Relaxed structures: AgGaSe2

The crystal structure of AgGaSe2 was changed from I-42d to P-4m2 or Pmn21. The composition was held, and the atoms and the lattice relaxed within each structure's symmetry.

AgGaSe2 (I-42d), relaxed in GAM (VASP):
{"group": "I-42d", "cell": {"a": 6.228, "c": 11.344}, "sites": [["Ag", "4a", 0, 0, 0], ["Ga", "4b", 0, 0, 0.5], ["Se", "8d", 0.212, 0.75, 0.625]]}

AgGaSe2 (I-42d), relaxed in LAK (VASP):
{"group": "I-42d", "cell": {"a": 6.148, "c": 11.177}, "sites": [["Ag", "4a", 0, 0, 0], ["Ga", "4b", 0, 0, 0.5], ["Se", "8d", 0.2123, 0.75, 0.625]]}

AgGaSe2 (P-4m2), relaxed in GAM (VASP):
{"group": "P-4m2", "cell": {"a": 4.086, "c": 6.58}, "sites": [["Ag", "1a", 0, 0, 0], ["Ga", "1c", 0.5, 0.5, 0.5], ["Se", "2g", 0, 0.5, 0.2793]]}

AgGaSe2 (Pmn21), relaxed in GAM (VASP):
{"group": "Pmn2_1", "cell": {"a": 4.263, "b": 8.722, "c": 6.065}, "sites": [["Ag", "2a", 0, 0.1268, 0.0019], ["Ga", "2a", 0, 0.6228, 0.9562], ["Se", "2a", 0, 0.3892, 0.7092], ["Se", "2a", 0, 0.8597, 0.7707]]}
